Relaxed structures: In3GaP2Sb2

One point defect at a time was put into In3GaP2Sb2: P vacancy (next to 2 Ga and 2 In); In vacancy (site 1 of 3); Sb vacancy (next to 1 Ga and 3 In). The perfect cell has 32 atoms. Its lattice was held, and the atoms relaxed.

A neutral P vacancy (next to 2 Ga and 2 In) in In3GaP2Sb2 (Pm), 32-atom cell, relaxed in r2SCAN:
31
Lattice="-4.9876 0 -7.1332 7.4887 8.642 -0.0051 7.4887 -8.642 -0.0051" pbc="T T T"
In 9.819 0 -7.074
In 2.548 -4.343 -6.88
Ga 6.268 -2.137 -6.924
In 2.509 0 -6.879
Ga 6.268 2.137 -6.924
In 2.548 4.343 -6.88
Ga -1.148 -2.327 -6.808
Ga -1.148 2.327 -6.808
In -2.391 0 -6.341
P 5.139 -4.232 -6.234
P 1.217 -2.202 -6.161
P 8.612 -2.172 -6.209
P 5.107 0 -6.216
P 1.217 2.202 -6.161
P 8.612 2.172 -6.209
P 5.139 4.232 -6.234
In 4.985 -4.279 -3.651
In 8.961 -2.065 -3.687
In 8.961 2.065 -3.687
In 4.985 4.279 -3.651
In 1.035 -2.048 -3.604
In 4.967 0 -3.649
In 1.035 2.048 -3.604
Sb -0.906 0 -2.743
Sb 7.546 -4.206 -2.557
Sb 7.546 4.206 -2.557
Sb 4.076 -6.728 -2.526
Sb 7.505 0 -2.55
Sb 4.076 6.728 -2.526
Sb 3.612 -2.139 -2.422
Sb 3.612 2.139 -2.422

A neutral P vacancy (next to 2 Ga and 2 In) in In3GaP2Sb2 (Pm), 32-atom cell, relaxed in PBEsol:
31
Lattice="-4.9582 0 -7.108 7.4444 8.588 -0.005 7.4444 -8.588 -0.005" pbc="T T T"
In 9.785 0 -7.058
In 2.537 -4.324 -6.863
Ga 6.216 -2.117 -6.91
Ga 6.216 2.117 -6.91
In 2.537 4.324 -6.863
Ga -1.137 -2.318 -6.761
In 2.493 0 -6.85
Ga -1.137 2.318 -6.761
P 5.102 -4.205 -6.209
P 8.559 -2.153 -6.211
In -2.363 0 -6.232
P 5.069 0 -6.192
P 8.559 2.153 -6.211
P 5.102 4.205 -6.209
P 1.221 -2.193 -6.139
P 1.221 2.193 -6.139
In 8.905 -2.057 -3.698
In 8.905 2.057 -3.698
In 4.928 -4.283 -3.636
In 1.046 -2.029 -3.591
In 4.93 0 -3.636
In 1.046 2.029 -3.591
In 4.928 4.283 -3.636
Sb -0.869 0 -2.753
Sb 7.49 -4.181 -2.556
Sb 7.49 4.181 -2.556
Sb 11.491 -1.834 -2.535
Sb 7.461 0 -2.539
Sb 11.491 1.834 -2.535
Sb 3.597 -2.133 -2.388
Sb 3.597 2.133 -2.388

A neutral In vacancy (site 1 of 3) in In3GaP2Sb2 (Pm), 32-atom cell, relaxed in r2SCAN:
31
Lattice="-4.9876 0 -7.1332 7.4887 8.642 -0.0051 7.4887 -8.642 -0.0051" pbc="T T T"
In 2.511 -4.287 -7.096
Ga 6.282 -2.116 -7.089
In 2.443 0 -7.08
Ga 6.282 2.116 -7.089
In 2.511 4.287 -7.096
P 5.101 -4.282 -6.401
P 1.07 -2.153 -6.374
P 5.069 0 -6.392
P 1.07 2.153 -6.374
P 5.101 4.282 -6.401
P 8.733 -2.097 -6.329
P -2.368 0 -6.297
P 8.733 2.097 -6.329
In 4.899 -4.203 -3.813
In 8.964 -2.086 -3.762
In 0.771 -1.855 -3.797
In 4.904 0 -3.816
In 0.771 1.855 -3.797
In 8.964 2.086 -3.762
In 4.899 4.203 -3.813
In -1.649 0 -3.722
Sb 7.488 -4.263 -2.784
Sb 7.488 4.263 -2.784
Sb 4.05 -6.618 -2.651
Sb 3.414 -2.091 -2.707
Sb 7.451 0 -2.743
Sb 3.414 2.091 -2.707
Sb 4.05 6.618 -2.651
Sb 0.068 0 -0.162
Ga 3.708 -2.157 -0.011
Ga 3.708 2.157 -0.011

A neutral In vacancy (site 1 of 3) in In3GaP2Sb2 (Pm), 32-atom cell, relaxed in PBEsol:
31
Lattice="-4.9582 0 -7.108 7.4444 8.588 -0.005 7.4444 -8.588 -0.005" pbc="T T T"
In 2.495 -4.258 -7.072
Ga -1.269 -2.135 -7.102
Ga 6.24 -2.107 -7.057
Ga -1.269 2.135 -7.102
Ga 6.24 2.107 -7.057
In 2.495 4.258 -7.072
In 2.433 0 -7.044
P 5.07 -4.26 -6.381
P 5.038 0 -6.368
P 5.07 4.26 -6.381
P 1.231 -6.504 -6.325
P 1.071 -2.137 -6.335
P -2.357 0 -6.271
P 1.071 2.137 -6.335
P 1.231 6.504 -6.325
In 4.87 -4.171 -3.807
In 8.92 -2.068 -3.773
In 0.763 -1.811 -3.767
In 4.873 0 -3.804
In 0.763 1.811 -3.767
In 8.92 2.068 -3.773
In 4.87 4.171 -3.807
In -1.653 0 -3.705
Sb 7.452 -4.239 -2.78
Sb 7.452 4.239 -2.78
Sb 3.39 -2.078 -2.682
Sb 7.408 0 -2.727
Sb 3.39 2.078 -2.682
Sb 4.029 -6.576 -2.637
Sb 4.029 6.576 -2.637
Sb 0.062 0 -0.209

A neutral Sb vacancy (next to 1 Ga and 3 In) in In3GaP2Sb2 (Pm), 32-atom cell, relaxed in r2SCAN:
31
Lattice="-4.9876 0 -7.1332 7.4887 8.642 -0.0051 7.4887 -8.642 -0.0051" pbc="T T T"
In 2.45 -4.296 -7.092
In 9.938 -0.025 -7.097
Ga 6.298 -2.194 -7.015
Ga -1.191 -2.127 -7.01
In 2.51 0.045 -7.023
Ga -1.28 2.16 -7.032
In 2.51 4.276 -7.023
P 5.032 -4.331 -6.385
P -2.457 0.01 -6.38
Ga 6.344 2.16 -6.373
P 8.658 -2.203 -6.289
P 1.169 -2.118 -6.284
P 5.149 0.019 -6.277
P 1.115 2.16 -6.29
P 5.149 4.302 -6.277
P 8.734 2.16 -6.202
In 4.534 -4.575 -3.832
In 12.023 0.254 -3.837
In 8.624 -2.262 -3.711
In 1.135 -2.059 -3.706
In 5.173 0.022 -3.674
In 1.179 2.16 -3.728
In 9.647 2.16 -3.713
In 5.173 4.299 -3.674
Sb 7.137 -4.398 -2.743
Sb -0.352 0.077 -2.738
Sb 7.785 0.186 -2.692
Sb 7.785 4.135 -2.692
Sb 11.209 -2.184 -2.597
Sb 3.721 -2.137 -2.592
Sb 3.722 2.16 -2.59

A neutral Sb vacancy (next to 1 Ga and 3 In) in In3GaP2Sb2 (Pm), 32-atom cell, relaxed in PBEsol:
31
Lattice="-4.9582 0 -7.108 7.4444 8.588 -0.005 7.4444 -8.588 -0.005" pbc="T T T"
In 2.438 -4.271 -7.061
In 9.882 -0.023 -7.066
Ga 6.254 -2.177 -6.984
Ga -1.191 -2.117 -6.979
In 2.494 0.042 -6.995
Ga -1.274 2.147 -6.998
In 2.494 4.252 -6.995
P 5.003 -4.305 -6.365
P -2.442 0.011 -6.36
P 8.607 -2.187 -6.269
P 1.163 -2.107 -6.264
P 5.109 0.009 -6.261
P 1.11 2.147 -6.266
Ga 6.297 2.147 -6.342
P 5.109 4.285 -6.261
P 8.688 2.147 -6.171
In 4.503 -4.565 -3.825
In 11.948 0.271 -3.83
In 8.572 -2.247 -3.703
In 1.128 -2.047 -3.698
In 5.147 0.019 -3.673
In 1.179 2.147 -3.715
In 9.599 2.147 -3.703
In 5.147 4.275 -3.673
Sb 7.088 -4.371 -2.729
Sb -0.356 0.077 -2.724
Sb 7.745 0.198 -2.682
Sb 7.745 4.096 -2.682
Sb 11.146 -2.162 -2.587
Sb 3.701 -2.132 -2.582
Sb 3.706 2.147 -2.574
